Relaxed structures: SrCaHf2O6

In SrCaHf2O6, every Hf atom was replaced by Ti or Zr. Each began in the structure of SrCaHf2O6, and the atoms and the lattice relaxed within its symmetry.

SrCaHf2O6 (P4/mmm), unstable to distortion according to a learned potential, relaxed in PBE (Quantum ESPRESSO):
{"group": "P4/mmm", "cell": {"a": 4.132, "c": 8.262}, "sites": [["Ca", "1d", 0.5, 0.5, 0.5], ["Hf", "2g", 0, 0, 0.2522], ["O", "1a", 0, 0, 0], ["O", "1b", 0, 0, 0.5], ["O", "4i", 0, 0.5, 0.2539], ["Sr", "1c", 0.5, 0.5, 0]]}

SrCaTi2O6 (P4/mmm), unstable to distortion according to a learned potential, relaxed in PBE (Quantum ESPRESSO):
{"group": "P4/mmm", "cell": {"a": 3.911, "c": 7.819}, "sites": [["Ca", "1d", 0.5, 0.5, 0.5], ["O", "1a", 0, 0, 0], ["O", "1b", 0, 0, 0.5], ["O", "4i", 0, 0.5, 0.2555], ["Sr", "1c", 0.5, 0.5, 0], ["Ti", "2g", 0, 0, 0.2533]]}

SrCaTi2O6 (P4/mmm), held on the lattice of SrCaHf2O6, relaxed in PBE (Quantum ESPRESSO):
{"group": "P4/mmm", "cell": {"a": 4.132, "c": 8.262}, "sites": [["Ca", "1d", 0.5, 0.5, 0.5], ["O", "1a", 0, 0, 0], ["O", "1b", 0, 0, 0.5], ["O", "4i", 0, 0.5, 0.2566], ["Sr", "1c", 0.5, 0.5, 0], ["Ti", "2g", 0, 0, 0.2553]]}
